Relaxed structures: Y5Ru2Au

In Y5Ru2Au, one Au atom in 4 was replaced by Ni, Pd or Ag. All runs used one cell of 32 atoms, in which the atoms and the lattice relaxed.

Y5Ru2Au (Fmmm), relaxed in r2SCAN (our DFT code):
{"group": "Fmmm", "cell": {"a": 10.702, "b": 10.735, "c": 13.519}, "sites": [["Au", "8f", 0.25, 0.25, 0.25], ["Ru", "8g", 0.1364, 0, 0], ["Ru", "8h", 0, 0.1372, 0.5], ["Y", "8e", 0.25, 0.25, 0], ["Y", "16m", 0, 0.1657, 0.1365], ["Y", "16n", 0.1656, 0, 0.364]]}

Y5Ru2Au (Fmmm), relaxed in PBEsol (our DFT code):
{"group": "Fmmm", "cell": {"a": 10.601, "b": 10.622, "c": 13.276}, "sites": [["Au", "8f", 0.25, 0.25, 0.25], ["Ru", "8g", 0.137, 0, 0], ["Ru", "8h", 0, 0.1374, 0.5], ["Y", "8e", 0.25, 0.25, 0], ["Y", "16m", 0, 0.1645, 0.1372], ["Y", "16n", 0.1644, 0, 0.3632]]}

Y5Ru2Au (Fmmm), relaxed in vdW-DF3-opt1 (Quantum ESPRESSO):
{"group": "Fmmm", "cell": {"a": 10.662, "b": 10.677, "c": 13.157}, "sites": [["Au", "8f", 0.25, 0.25, 0.25], ["Ru", "8g", 0.1392, 0, 0], ["Ru", "8h", 0, 0.1395, 0.5], ["Y", "8e", 0.25, 0.25, 0], ["Y", "16m", 0, 0.1624, 0.1374], ["Y", "16n", 0.1623, 0, 0.363]]}

Y5Ru2Au (Fmmm), relaxed in HSE06 (our DFT code):
{"group": "Fmmm", "cell": {"a": 10.727, "b": 10.746, "c": 13.539}, "sites": [["Au", "8f", 0.25, 0.25, 0.25], ["Ru", "8g", 0.139, 0, 0], ["Ru", "8h", 0, 0.1393, 0.5], ["Y", "8e", 0.25, 0.25, 0], ["Y", "16m", 0, 0.1648, 0.1347], ["Y", "16n", 0.1647, 0, 0.3657]]}

Ni substituting for Au in Y5Ru2Au (Fmmm), 1 in 4, relaxed in r2SCAN (our DFT code):
{"group": "C222", "cell": {"a": 10.633, "b": 13.579, "c": 10.68}, "sites": [["Au", "2b", 0, 0.5, 0], ["Au", "2c", 0, 0.5, 0.5], ["Au", "2d", 0, 0, 0.5], ["Ni", "2a", 0, 0, 0], ["Ru", "4k", 0.25, 0.25, 0.1141], ["Ru", "4k", 0.25, 0.25, 0.3851], ["Ru", "8l", 0.1158, 0.2504, 0.7507], ["Y", "4g", 0, 0.2563, 0], ["Y", "4h", 0, 0.247, 0.5], ["Y", "8l", 0.0812, 0.1132, 0.2445], ["Y", "8l", 0.0842, 0.3866, 0.2521], ["Y", "8l", 0.2427, 0.1117, 0.9184], ["Y", "8l", 0.2492, 0.3866, 0.5833]]}

Ni substituting for Au in Y5Ru2Au (Fmmm), 1 in 4, relaxed in PBEsol (our DFT code):
{"group": "C222", "cell": {"a": 10.547, "b": 13.302, "c": 10.569}, "sites": [["Au", "2b", 0, 0.5, 0], ["Au", "2c", 0, 0.5, 0.5], ["Au", "2d", 0, 0, 0.5], ["Ni", "2a", 0, 0, 0], ["Ru", "4k", 0.25, 0.25, 0.113], ["Ru", "4k", 0.25, 0.25, 0.3857], ["Ru", "8l", 0.1143, 0.2507, 0.7507], ["Y", "4g", 0, 0.2555, 0], ["Y", "4h", 0, 0.2478, 0.5], ["Y", "8l", 0.0827, 0.1123, 0.2447], ["Y", "8l", 0.086, 0.3876, 0.2516], ["Y", "8l", 0.2431, 0.1111, 0.9166], ["Y", "8l", 0.2496, 0.3872, 0.5849]]}

Ni substituting for Au in Y5Ru2Au (Fmmm), 1 in 4, relaxed in vdW-DF3-opt1 (Quantum ESPRESSO):
{"group": "C222", "cell": {"a": 10.609, "b": 13.18, "c": 10.622}, "sites": [["Au", "2b", 0, 0.5, 0], ["Au", "2c", 0, 0.5, 0.5], ["Au", "2d", 0, 0, 0.5], ["Ni", "2a", 0, 0, 0], ["Ru", "4k", 0.25, 0.25, 0.1109], ["Ru", "4k", 0.25, 0.25, 0.3879], ["Ru", "8l", 0.1119, 0.2511, 0.7507], ["Y", "4g", 0, 0.2556, 0], ["Y", "4h", 0, 0.248, 0.5], ["Y", "8l", 0.0845, 0.1121, 0.2446], ["Y", "8l", 0.0885, 0.388, 0.2516], ["Y", "8l", 0.2427, 0.1109, 0.9145], ["Y", "8l", 0.2499, 0.3874, 0.5872]]}

Ni substituting for Au in Y5Ru2Au (Fmmm), 1 in 4, relaxed in HSE06 (our DFT code):
{"group": "C222", "cell": {"a": 10.665, "b": 13.581, "c": 10.701}, "sites": [["Au", "2b", 0, 0.5, 0], ["Au", "2c", 0, 0.5, 0.5], ["Au", "2d", 0, 0, 0.5], ["Ni", "2a", 0, 0, 0], ["Ru", "4k", 0.25, 0.25, 0.1108], ["Ru", "4k", 0.25, 0.25, 0.388], ["Ru", "8l", 0.1123, 0.25, 0.7511], ["Y", "4g", 0, 0.2572, 0], ["Y", "4h", 0, 0.2468, 0.5], ["Y", "8l", 0.0826, 0.115, 0.2445], ["Y", "8l", 0.086, 0.3847, 0.2524], ["Y", "8l", 0.2423, 0.1135, 0.9168], ["Y", "8l", 0.249, 0.3846, 0.585]]}

Pd substituting for Au in Y5Ru2Au (Fmmm), 1 in 4, relaxed in r2SCAN (our DFT code):
{"group": "C222", "cell": {"a": 10.693, "b": 13.504, "c": 10.72}, "sites": [["Au", "2b", 0, 0.5, 0], ["Au", "2c", 0, 0.5, 0.5], ["Au", "2d", 0, 0, 0.5], ["Pd", "2a", 0, 0, 0], ["Ru", "4k", 0.25, 0.25, 0.1123], ["Ru", "4k", 0.25, 0.25, 0.3868], ["Ru", "8l", 0.1134, 0.2494, 0.7501], ["Y", "4g", 0, 0.253, 0], ["Y", "4h", 0, 0.2481, 0.5], ["Y", "8l", 0.0845, 0.1136, 0.2475], ["Y", "8l", 0.0847, 0.3861, 0.251], ["Y", "8l", 0.2471, 0.1129, 0.9156], ["Y", "8l", 0.2492, 0.3864, 0.5844]]}

Pd substituting for Au in Y5Ru2Au (Fmmm), 1 in 4, relaxed in PBEsol (our DFT code):
{"group": "C222", "cell": {"a": 10.589, "b": 13.262, "c": 10.606}, "sites": [["Au", "2b", 0, 0.5, 0], ["Au", "2c", 0, 0.5, 0.5], ["Au", "2d", 0, 0, 0.5], ["Pd", "2a", 0, 0, 0], ["Ru", "4k", 0.25, 0.25, 0.112], ["Ru", "4k", 0.25, 0.25, 0.3868], ["Ru", "8l", 0.113, 0.2496, 0.7501], ["Y", "4g", 0, 0.2526, 0], ["Y", "4h", 0, 0.2485, 0.5], ["Y", "8l", 0.0855, 0.1127, 0.2475], ["Y", "8l", 0.0858, 0.387, 0.2509], ["Y", "8l", 0.2471, 0.1122, 0.9145], ["Y", "8l", 0.2494, 0.3871, 0.5855]]}

Pd substituting for Au in Y5Ru2Au (Fmmm), 1 in 4, relaxed in vdW-DF3-opt1 (Quantum ESPRESSO):
{"group": "C222", "cell": {"a": 10.657, "b": 13.12, "c": 10.667}, "sites": [["Au", "2b", 0, 0.5, 0], ["Au", "2c", 0, 0.5, 0.5], ["Au", "2d", 0, 0, 0.5], ["Pd", "2a", 0, 0, 0], ["Ru", "4k", 0.25, 0.25, 0.1097], ["Ru", "4k", 0.25, 0.25, 0.3891], ["Ru", "8l", 0.1105, 0.2498, 0.7501], ["Y", "4g", 0, 0.2521, 0], ["Y", "4h", 0, 0.2486, 0.5], ["Y", "8l", 0.0878, 0.1123, 0.2475], ["Y", "8l", 0.0883, 0.3874, 0.2508], ["Y", "8l", 0.2471, 0.1119, 0.9122], ["Y", "8l", 0.2495, 0.3874, 0.588]]}

Pd substituting for Au in Y5Ru2Au (Fmmm), 1 in 4, relaxed in HSE06 (our DFT code):
{"group": "C222", "cell": {"a": 10.711, "b": 13.547, "c": 10.725}, "sites": [["Au", "2b", 0, 0.5, 0], ["Au", "2c", 0, 0.5, 0.5], ["Au", "2d", 0, 0, 0.5], ["Pd", "2a", 0, 0, 0], ["Ru", "4k", 0.25, 0.25, 0.1102], ["Ru", "4k", 0.25, 0.25, 0.3888], ["Ru", "8l", 0.111, 0.2495, 0.7502], ["Y", "4g", 0, 0.2539, 0], ["Y", "4h", 0, 0.2478, 0.5], ["Y", "8l", 0.0848, 0.1151, 0.2472], ["Y", "8l", 0.0859, 0.3843, 0.2513], ["Y", "8l", 0.2466, 0.1146, 0.915], ["Y", "8l", 0.2491, 0.3845, 0.5853]]}

Ag substituting for Au in Y5Ru2Au (Fmmm), 1 in 4, relaxed in r2SCAN (our DFT code):
{"group": "C222", "cell": {"a": 10.769, "b": 13.432, "c": 10.787}, "sites": [["Ag", "2a", 0, 0, 0], ["Au", "2b", 0, 0.5, 0], ["Au", "2c", 0, 0.5, 0.5], ["Au", "2d", 0, 0, 0.5], ["Ru", "4k", 0.25, 0.25, 0.1105], ["Ru", "4k", 0.25, 0.25, 0.3889], ["Ru", "8l", 0.1111, 0.2489, 0.75], ["Y", "4g", 0, 0.2479, 0], ["Y", "4h", 0, 0.2514, 0.5], ["Y", "8l", 0.0854, 0.3855, 0.2491], ["Y", "8l", 0.0882, 0.1146, 0.2534], ["Y", "8l", 0.2459, 0.3855, 0.9127], ["Y", "8l", 0.2498, 0.1138, 0.586]]}

Ag substituting for Au in Y5Ru2Au (Fmmm), 1 in 4, relaxed in PBEsol (our DFT code):
{"group": "C222", "cell": {"a": 10.656, "b": 13.193, "c": 10.673}, "sites": [["Ag", "2a", 0, 0, 0], ["Au", "2b", 0, 0.5, 0], ["Au", "2c", 0, 0.5, 0.5], ["Au", "2d", 0, 0, 0.5], ["Ru", "4k", 0.25, 0.25, 0.1106], ["Ru", "4k", 0.25, 0.25, 0.3888], ["Ru", "8l", 0.1113, 0.2487, 0.75], ["Y", "4g", 0, 0.2483, 0], ["Y", "4h", 0, 0.2507, 0.5], ["Y", "8l", 0.0861, 0.3862, 0.2494], ["Y", "8l", 0.089, 0.1136, 0.2529], ["Y", "8l", 0.2463, 0.3864, 0.912], ["Y", "8l", 0.2498, 0.387, 0.5868]]}

Ag substituting for Au in Y5Ru2Au (Fmmm), 1 in 4, relaxed in vdW-DF3-opt1 (Quantum ESPRESSO):
{"group": "C222", "cell": {"a": 10.715, "b": 13.074, "c": 10.729}, "sites": [["Ag", "2a", 0, 0, 0], ["Au", "2b", 0, 0.5, 0], ["Au", "2c", 0, 0.5, 0.5], ["Au", "2d", 0, 0, 0.5], ["Ru", "4k", 0.25, 0.25, 0.1087], ["Ru", "4k", 0.25, 0.25, 0.3907], ["Ru", "8l", 0.1093, 0.2487, 0.75], ["Y", "4g", 0, 0.2486, 0], ["Y", "4h", 0, 0.2504, 0.5], ["Y", "8l", 0.0882, 0.3866, 0.2496], ["Y", "8l", 0.0911, 0.1131, 0.2525], ["Y", "8l", 0.2467, 0.3868, 0.9099], ["Y", "8l", 0.2496, 0.3873, 0.5889]]}

Ag substituting for Au in Y5Ru2Au (Fmmm), 1 in 4, relaxed in HSE06 (our DFT code):
{"group": "C222", "cell": {"a": 10.794, "b": 13.479, "c": 10.794}, "sites": [["Ag", "2a", 0, 0, 0], ["Au", "2b", 0, 0.5, 0], ["Au", "2c", 0, 0.5, 0.5], ["Au", "2d", 0, 0, 0.5], ["Ru", "4k", 0.25, 0.25, 0.1087], ["Ru", "4k", 0.25, 0.25, 0.3906], ["Ru", "8l", 0.1091, 0.2491, 0.75], ["Y", "4g", 0, 0.2478, 0], ["Y", "4h", 0, 0.2518, 0.5], ["Y", "8l", 0.0861, 0.3838, 0.2488], ["Y", "8l", 0.089, 0.1164, 0.2537], ["Y", "8l", 0.2456, 0.3836, 0.9119], ["Y", "8l", 0.2495, 0.1157, 0.5866]]}
